Computed properties of Zr2I4BrCl (Pm)

This crystal was derived from ZrI2Cl (Amm2) by replacing 50% of the Cl by Br in an ordered pattern.

Method
VASP relaxed the cell in r2SCAN+D3(BJ), with PBE PAW potentials (Cl, Br, Zr_sv, I), a 450 eV cutoff, Gaussian smearing of 0.1 eV. That geometry also served for the hybrid HSE06+D3(BJ) (VASP) and the hybrid HSE12s (VASP). A copy was also relaxed with rev-vdW-DF2 (VASP).

Computing times, on virtual CPUs of a shared Intel Xeon server
Method | k-points | One run
r2SCAN+D3(BJ) (VASP) | 6×6×6 | not given
r2SCAN+D3(BJ) (GPAW) | 6×6×6 | 6.1 min on 8 CPUs
rev-vdW-DF2 (VASP) | 6×6×6 | not given
SCAN (VASP) | 6×6×6 | not given
MS0 (VASP) | 6×6×6 | not given
HSE12s (VASP) | 3×3×3 | not given
HSE06+D3(BJ) (VASP) | 3×3×3 | not given
One run is the wall time to compute the 8-atom cell from scratch, at fixed geometry with those k-points, plus any analysis of its bands, orbitals and charges, which differs between methods.

Spin-orbit coupling is left out of the properties listed below, though the crystal holds I. The formation energy's elemental references include the Br2 molecule and the I2 molecule. HSE12s is a refit of the screened hybrid HSE06, with more exact exchange of half the range. The density of states is a broadened average over interpolated bands, and can be 20% or more from the value at the Fermi level itself.

Properties
Property | Method and value
Band gap (eV) | r2SCAN+D3(BJ) gives 0.29, HSE06+D3(BJ) gives 0.83, rev-vdW-DF2 gives 0.00, HSE12s gives 0.83
Formation energy (eV/atom) | r2SCAN+D3(BJ) gives −1.569, rev-vdW-DF2 gives −1.454
Volume per atom (Å³) | r2SCAN+D3(BJ) gives 36.45, rev-vdW-DF2 gives 35.20
Density of states at E_F (states/eV per atom) | rev-vdW-DF2 gives 0.52

Structure
The crystal is monoclinic (Pm). Its primitive cell in JSON:
{"lattice_angstrom": [[0.0, 6.179, -3.6571], [6.4604, 0.0, 0.0], [0.0, -6.1748, -3.6499]], "species": ["Br", "Cl", "Zr", "Zr", "I", "I", "I", "I"], "fractional": [[0.9926, 0.5, 0.6863], [0.7131, 0.5, 0.9985], [0.0002, 0.2681, 0.0006], [0.0002, 0.7319, 0.0006], [0.6707, 0.0, 0.6782], [0.3331, 0.5, 0.3394], [0.3214, 0.0, 0.9865], [0.9781, 0.0, 0.3191]]}